Relaxed structures: SnSeTe

Films of SnSeTe were cut with (100) or (110) faces. Each has the bulk's composition, and bare surfaces. Indices refer to the conventional cell of the ordered crystal (C2/m). The in-plane lattice was held at the bulk's, and all atoms relaxed.

The (100) surface of SnSeTe (C2/m), 11.6 Å film, relaxed in PBEsol:
12
Lattice="4.0069 0 0 0 7.0685 0 0 0 22.4501" pbc="T T F"
Te 0 2.522 6.61
Se 2.003 6.12 6.846
Sn 2.003 3.834 8.31
Sn 0 0.164 8.396
Se 0 4.931 9.905
Te 2.003 1.467 10.145
Te 2.003 6.163 12.305
Se 0 2.698 12.545
Sn 0 0.397 14.054
Sn 2.003 3.796 14.14
Se 2.003 1.509 15.604
Te 0 5.107 15.84

The (110) surface of SnSeTe (C2/m), 7.6 Å film, relaxed in PBEsol:
12
Lattice="7.0685 -0.0002 0 -3.254 6.1329 0 0 0 19.7014" pbc="T T F"
Se 5.94 0.026 6.657
Sn 3.769 1.792 6.988
Te 1.432 3.943 7.318
Te -0.816 5.728 8.282
Sn 0.021 1.397 8.869
Se 4.764 2.803 9.283
Se 2.866 5.536 10.418
Sn 3.794 0.809 10.832
Te 1.376 2.611 11.419
Te -0.871 4.396 12.383
Sn 0.046 0.415 12.714
Se 4.943 2.18 13.044
